Relaxed structures from a DFT study of GaAs (F-43m) with Si on 3.12% of the Ga sites (6.9×10²⁰ cm⁻³); periodic array of neutral dopants, at the undoped r2SCAN lattice

They can include metastable forms, forms that only their symmetry keeps from distorting, and reference structures, such as a clean host or a free molecule. Many lattices were held, and may come from another functional.

A doped cell (32 As, 31 Ga and 1 Si atoms), relaxed in r2SCAN on the undoped crystal's lattice:
64
Lattice="11.336 0 0 0 11.336 0 0 0 11.336" pbc="T T T"
Si 0 0 0
Ga 5.666 0.002 -0.001
Ga 8.501 2.834 0.021
Ga 0 5.667 0
Ga 5.667 5.668 0.002
Ga 2.835 8.501 0.024
As 1.385 1.385 1.388
As 7.077 1.419 1.418
As 4.243 4.243 1.417
As 9.917 4.258 1.419
As 1.42 7.076 1.419
As 7.092 7.091 1.418
As 4.259 9.917 1.419
As 9.95 9.949 1.385
Ga 8.502 0.023 2.833
Ga 5.664 2.837 2.837
Ga 11.312 2.835 2.837
Ga 2.839 5.663 2.838
Ga 8.499 5.672 2.838
Ga 0.024 8.501 2.834
Ga 5.674 8.499 2.838
Ga 2.834 11.312 2.836
As 4.244 1.417 4.243
As 1.416 4.245 4.244
As 9.92 7.092 4.244
As 7.093 9.921 4.243
As 9.916 1.419 4.26
As 7.085 4.251 4.251
As 4.252 7.085 4.251
As 1.419 9.916 4.26
Ga -0.001 0.001 5.668
Ga 5.668 0.001 5.668
Ga 2.84 2.84 5.662
Ga 8.498 2.838 5.675
Ga -0.001 5.669 5.67
Ga 5.671 5.67 5.665
Ga 2.838 8.497 5.675
Ga 8.499 8.499 5.661
As 1.42 1.42 7.075
As 7.092 1.416 7.093
As 9.92 4.244 7.093
As 4.254 4.254 7.082
As 1.417 7.091 7.094
As 7.086 7.085 7.083
As 4.244 9.92 7.092
As 9.917 9.916 7.077
Ga 2.833 0.023 8.501
Ga 0.025 2.833 8.5
Ga 5.672 2.84 8.497
Ga 2.84 5.671 8.499
Ga 8.498 5.664 8.498
Ga 5.663 8.497 8.497
Ga 11.312 8.501 8.502
Ga 8.501 11.311 8.502
As 4.257 1.42 9.915
As 9.95 1.385 9.948
As 7.092 4.245 9.92
As 1.42 4.258 9.917
As 4.244 7.092 9.92
As 9.916 7.077 9.918
As 7.075 9.917 9.917
As 1.386 9.949 9.95
Ga 2.833 2.832 11.314
Ga 8.499 8.501 11.312
